Relaxed structures: GaAl4

Films of GaAl4 with (001) faces were cut to different thicknesses. Each has the bulk's composition, and bare surfaces. Indices refer to the conventional cell of the ordered crystal (C2/m). On the cubic axes of the simpler crystal in which Al and Ga aren't told apart, (001) is of the type {311}. The in-plane lattice was held at the bulk's, and all atoms relaxed.

The (001) surface of GaAl4 (C2/m), 6.1 Å film, relaxed in PBEsol (GPAW):
5
Lattice="4.9618 0.0285 0 -0.8393 2.733 0 0 0 17.8902" pbc="T T F"
Al 3.191 0.981 6.572
Al 0.729 0.223 7.638
Ga 2.458 2.25 8.945
Al 0.065 1.516 10.253
Al 2.564 0.786 11.318

The (001) surface of GaAl4 (C2/m), 12.1 Å film, relaxed in PBEsol (GPAW):
10
Lattice="4.9618 0.0285 0 -0.8393 2.733 0 0 0 23.9549" pbc="T T F"
Al 3.17 0.974 6.64
Al 0.74 0.227 7.573
Ga 2.459 2.251 9.065
Al 0.012 1.499 10.076
Al 2.451 0.753 11.45
Al 4.097 2.754 12.505
Al 1.575 1.979 13.879
Ga 4.09 1.256 14.89
Al 1.686 0.518 16.382
Al 3.379 2.533 17.315

The (001) surface of GaAl4 (C2/m), 18.2 Å film, relaxed in PBEsol (GPAW):
15
Lattice="4.9618 0.0285 0 -0.8393 2.733 0 0 0 30.0196" pbc="T T F"
Al 3.305 1.015 6.621
Al 0.858 0.263 7.604
Ga 2.554 2.28 9.025
Al 0.104 1.527 10.12
Al 2.548 0.783 11.415
Al 0.045 0.014 12.557
Al 1.624 1.994 13.802
Ga 4.091 1.256 15.01
Al 1.596 0.49 16.218
Al 3.175 2.471 17.462
Al 0.672 1.702 18.604
Al 3.116 0.957 19.899
Ga 0.666 0.204 20.995
Al 2.362 2.221 22.415
Al -0.085 1.47 23.399
